Relaxed structures: NbVN2

Biaxial strain was applied to NbVN2 in the (001) plane. Positive strain is tensile. Indices refer to the conventional cell of the ordered crystal (Pmm2). On the hexagonal axes of the simpler crystal in which V and Nb aren't told apart, (001) is of the type {10-10}. The atoms and the rest of the lattice relaxed, so that the only stress is the imposed one.

NbVN2 (Pmm2), -0.8% biaxial strain in the (001) plane, relaxed in PBE:
{"group": "Pmm2", "cell": {"a": 2.754, "b": 2.845, "c": 4.961}, "sites": [["N", "1a", 0, 0, 0.6539], ["N", "1b", 0, 0.5, 0.1779], ["Nb", "1d", 0.5, 0.5, 0.835], ["V", "1c", 0.5, 0, 0.3332]]}

NbVN2 (Pmm2), -0.8% biaxial strain in the (001) plane, relaxed in r2SCAN:
{"group": "Pmm2", "cell": {"a": 2.745, "b": 2.836, "c": 4.942}, "sites": [["N", "1a", 0, 0, 0.6542], ["N", "1b", 0, 0.5, 0.1779], ["Nb", "1d", 0.5, 0.5, 0.8351], ["V", "1c", 0.5, 0, 0.3329]]}

NbVN2 (Pmm2), +0.8% biaxial strain in the (001) plane, relaxed in PBE:
{"group": "Pmm2", "cell": {"a": 2.798, "b": 2.89, "c": 4.919}, "sites": [["N", "1a", 0, 0, 0.6558], ["N", "1b", 0, 0.5, 0.177], ["Nb", "1d", 0.5, 0.5, 0.8346], ["V", "1c", 0.5, 0, 0.3327]]}

NbVN2 (Pmm2), +0.8% biaxial strain in the (001) plane, relaxed in r2SCAN:
{"group": "Pmm2", "cell": {"a": 2.789, "b": 2.882, "c": 4.899}, "sites": [["N", "1a", 0, 0, 0.656], ["N", "1b", 0, 0.5, 0.177], ["Nb", "1d", 0.5, 0.5, 0.8347], ["V", "1c", 0.5, 0, 0.3324]]}

NbVN2 (Pmm2), +1.6% biaxial strain in the (001) plane, relaxed in PBE:
{"group": "Pmm2", "cell": {"a": 2.82, "b": 2.913, "c": 4.899}, "sites": [["N", "1a", 0, 0, 0.6567], ["N", "1b", 0, 0.5, 0.1764], ["Nb", "1d", 0.5, 0.5, 0.8344], ["V", "1c", 0.5, 0, 0.3325]]}

NbVN2 (Pmm2), +1.6% biaxial strain in the (001) plane, relaxed in r2SCAN:
{"group": "Pmm2", "cell": {"a": 2.811, "b": 2.905, "c": 4.879}, "sites": [["N", "1a", 0, 0, 0.6568], ["N", "1b", 0, 0.5, 0.1764], ["Nb", "1d", 0.5, 0.5, 0.8346], ["V", "1c", 0.5, 0, 0.3322]]}

NbVN2 (Pmm2), +1.6% biaxial strain in the (001) plane, other dimensions held, relaxed in PBE:
{"group": "Pmm2", "cell": {"a": 2.82, "b": 2.913, "c": 4.94}, "sites": [["N", "1a", 0, 0, 0.6566], ["N", "1b", 0, 0.5, 0.1761], ["Nb", "1d", 0.5, 0.5, 0.8346], ["V", "1c", 0.5, 0, 0.3326]]}

NbVN2 (Pmm2), +1.6% biaxial strain in the (001) plane, other dimensions held, relaxed in r2SCAN:
{"group": "Pmm2", "cell": {"a": 2.811, "b": 2.905, "c": 4.921}, "sites": [["N", "1a", 0, 0, 0.6568], ["N", "1b", 0, 0.5, 0.1761], ["Nb", "1d", 0.5, 0.5, 0.8348], ["V", "1c", 0.5, 0, 0.3323]]}
